Relaxed structures: Hf2N2O

The amount of C in Hf2N2O was varied, by putting it in place of one N atom (next to 4 Hf and 1 N) in cells of 30 and 15 atoms. In each cell the atoms and the lattice relaxed.

C substituting for N (next to 4 Hf and 1 N) in Hf2N2O (C2/m), 8.33% C, spin-polarized, relaxed in r2SCAN (VASP):
30
Lattice="0.0012 -6.4845 -0.0013 6.877 -1.6224 -0.0148 -1.5062 -3.2404 7.9477" pbc="T T T"
O 0.025 -4.861 0.051
N 4.443 -4.877 0.305
N 4.458 -1.609 0.309
Hf 2.466 -4.864 0.999
Hf 2.495 -1.622 1.043
Hf 6.174 -8.1 1.527
Hf 6.163 -4.869 1.527
N 1.312 -6.494 2.259
N 1.297 -3.232 2.252
N 5.873 -3.242 2.722
N 5.857 -6.487 2.782
O 3.401 -8.122 3.024
O 3.403 -4.848 3.022
Hf 1.054 -8.108 3.78
Hf 1.2 -4.856 3.762
Hf 4.21 -6.493 4.176
Hf 4.305 -3.236 4.167
O 2.031 -6.509 4.897
O 2.023 -3.216 4.884
C -0.513 -4.86 5.059
N -0.499 -8.105 5.227
N 4.062 -8.124 5.696
N 4.042 -4.845 5.688
Hf -0.81 -6.483 6.412
Hf -0.825 -3.241 6.412
Hf 2.869 -9.726 6.889
Hf 2.905 -6.483 6.93
N 0.905 -9.739 7.625
N 0.924 -6.47 7.631
O 5.331 -6.486 7.915

C substituting for N (next to 4 Hf and 1 N) in Hf2N2O (C2/m), 8.33% C, spin-polarized, relaxed in PBEsol (VASP):
30
Lattice="0.0015 -6.4612 -0.0014 6.8426 -1.6168 -0.0176 -1.5018 -3.2285 7.9178" pbc="T T T"
O 0.037 -4.843 0.061
N 4.418 -4.862 0.31
N 4.438 -1.601 0.314
Hf 2.441 -4.846 0.99
Hf 2.48 -1.617 1.038
Hf 6.152 -8.07 1.517
Hf 6.135 -4.854 1.518
N 1.321 -6.47 2.248
N 1.302 -3.221 2.24
N 5.858 -3.23 2.716
N 5.854 -6.465 2.793
O 3.385 -8.096 3.011
O 3.393 -4.828 3.004
Hf 1.193 -4.839 3.745
Hf 1.048 -8.079 3.76
Hf 4.174 -6.469 4.16
Hf 4.283 -3.225 4.154
O 2.01 -6.485 4.884
O 2.007 -3.204 4.867
C -0.544 -4.842 5.009
N -0.513 -8.075 5.196
N 4.028 -8.095 5.68
N 4.006 -4.828 5.67
Hf -0.806 -6.45 6.38
Hf -0.824 -3.238 6.378
Hf 2.853 -9.69 6.862
Hf 2.898 -6.46 6.907
N 0.896 -9.706 7.591
N 0.919 -6.444 7.596
O 5.294 -6.464 7.878

C substituting for N (next to 4 Hf and 1 N) in Hf2N2O (C2/m), 16.7% C, relaxed in r2SCAN (VASP):
15
Lattice="0 -3.2365 0 -6.9611 1.6183 0.0428 1.5578 0 -7.8836" pbc="T T T"
O 1.531 -1.618 -7.831
N -0.911 0 -7.484
Hf -2.912 0 -6.875
Hf 0.862 0 -6.333
N -4.067 -1.618 -5.62
N 0.598 -1.618 -5.043
O -1.982 0 -4.855
Hf -4.21 0 -4.11
Hf -1.181 -1.618 -3.708
O -3.355 -1.618 -2.985
C -6.035 0 -2.905
N -1.354 0 -2.166
Hf -6.255 -1.618 -1.564
Hf -2.488 -1.618 -0.959
N -4.506 -1.618 -0.33

C substituting for N (next to 4 Hf and 1 N) in Hf2N2O (C2/m), 16.7% C, relaxed in PBEsol (VASP):
15
Lattice="0 -3.2185 0 -6.9534 1.6092 0.044 1.5578 0 -7.8307" pbc="T T T"
O 1.528 -1.609 -7.778
N -0.91 0 -7.415
Hf -2.916 0 -6.835
Hf 0.869 0 -6.285
N -4.052 -1.609 -5.584
N 0.626 -1.609 -4.966
O -1.98 0 -4.831
Hf -4.196 0 -4.081
Hf -1.197 -1.609 -3.681
O -3.351 -1.609 -2.953
C -6.051 0 -2.935
N -1.358 0 -2.146
Hf -6.249 -1.609 -1.564
Hf -2.475 -1.609 -0.943
N -4.5 -1.609 -0.341
